Relaxed structures: InGaTe2

Biaxial strain was applied to InGaTe2 in the (001) plane. Positive strain is tensile. Indices refer to the conventional cell of the ordered crystal (I4/mcm). The atoms and the rest of the lattice relaxed, so that the only stress is the imposed one.

InGaTe2 (I4/mcm), relaxed in PBE (GPAW):
{"group": "I4/mcm", "cell": {"a": 8.526, "c": 6.807}, "sites": [["Ga", "4b", 0, 0.5, 0.25], ["In", "4a", 0, 0, 0.25], ["Te", "8h", 0.172, 0.328, 0]]}

InGaTe2 (I4/mcm), +1.2% biaxial strain in the (001) plane, relaxed in PBEsol (VASP):
{"group": "I4/mcm", "cell": {"a": 8.364, "c": 6.636}, "sites": [["Ga", "4b", 0, 0.5, 0.25], ["In", "4a", 0, 0, 0.25], ["Te", "8h", 0.1755, 0.3245, 0]]}

InGaTe2 (I4/mcm), +1.2% biaxial strain in the (001) plane, relaxed in r2SCAN (VASP):
{"group": "I4/mcm", "cell": {"a": 8.642, "c": 6.748}, "sites": [["Ga", "4b", 0, 0.5, 0.25], ["In", "4a", 0, 0, 0.25], ["Te", "8h", 0.1676, 0.3324, 0]]}

InGaTe2 (I4/mcm), +1.2% biaxial strain in the (001) plane, relaxed in PBE (CP2K):
{"group": "I4/mcm", "cell": {"a": 8.691, "c": 6.835}, "sites": [["Ga", "4b", 0, 0.5, 0.25], ["In", "4a", 0, 0, 0.25], ["Te", "8h", 0.1694, 0.3306, 0]]}

InGaTe2 (I4/mcm), +2.4% biaxial strain in the (001) plane, relaxed in PBEsol (VASP):
{"group": "I4/mcm", "cell": {"a": 8.463, "c": 6.597}, "sites": [["Ga", "4b", 0, 0.5, 0.25], ["In", "4a", 0, 0, 0.25], ["Te", "8h", 0.1742, 0.3258, 0]]}

InGaTe2 (I4/mcm), +2.4% biaxial strain in the (001) plane, relaxed in r2SCAN (VASP):
{"group": "I4/mcm", "cell": {"a": 8.744, "c": 6.714}, "sites": [["Ga", "4b", 0, 0.5, 0.25], ["In", "4a", 0, 0, 0.25], ["Te", "8h", 0.1662, 0.3338, 0]]}

InGaTe2 (I4/mcm), +2.4% biaxial strain in the (001) plane, relaxed in PBE (CP2K):
{"group": "I4/mcm", "cell": {"a": 8.794, "c": 6.8}, "sites": [["Ga", "4b", 0, 0.5, 0.25], ["In", "4a", 0, 0, 0.25], ["Te", "8h", 0.168, 0.332, 0]]}

InGaTe2 (I4/mcm), +3.6% biaxial strain in the (001) plane, relaxed in PBEsol (VASP):
{"group": "I4/mcm", "cell": {"a": 8.563, "c": 6.558}, "sites": [["Ga", "4b", 0, 0.5, 0.25], ["In", "4a", 0, 0, 0.25], ["Te", "8h", 0.1729, 0.3271, 0]]}

InGaTe2 (I4/mcm), +3.6% biaxial strain in the (001) plane, relaxed in PBE (GPAW):
{"group": "I4/mcm", "cell": {"a": 8.836, "c": 6.71}, "sites": [["Ga", "4b", 0, 0.5, 0.25], ["In", "4a", 0, 0, 0.25], ["Te", "8h", 0.1675, 0.3325, 0]]}

InGaTe2 (I4/mcm), +3.6% biaxial strain in the (001) plane, relaxed in r2SCAN (VASP):
{"group": "I4/mcm", "cell": {"a": 8.847, "c": 6.68}, "sites": [["Ga", "4b", 0, 0.5, 0.25], ["In", "4a", 0, 0, 0.25], ["Te", "8h", 0.165, 0.335, 0]]}

InGaTe2 (I4/mcm), +3.6% biaxial strain in the (001) plane, other dimensions held, relaxed in PBEsol (VASP):
{"group": "I4/mcm", "cell": {"a": 8.563, "c": 6.679}, "sites": [["Ga", "4b", 0, 0.5, 0.25], ["In", "4a", 0, 0, 0.25], ["Te", "8h", 0.1716, 0.3284, 0]]}

InGaTe2 (I4/mcm), +3.6% biaxial strain in the (001) plane, other dimensions held, relaxed in r2SCAN (VASP):
{"group": "I4/mcm", "cell": {"a": 8.847, "c": 6.781}, "sites": [["Ga", "4b", 0, 0.5, 0.25], ["In", "4a", 0, 0, 0.25], ["Te", "8h", 0.1639, 0.3361, 0]]}

InGaTe2 (I4/mcm), +3.6% biaxial strain in the (001) plane, other dimensions held, relaxed in PBE (CP2K):
{"group": "I4/mcm", "cell": {"a": 8.897, "c": 6.865}, "sites": [["Ga", "4b", 0, 0.5, 0.25], ["In", "4a", 0, 0, 0.25], ["Te", "8h", 0.1656, 0.3344, 0]]}
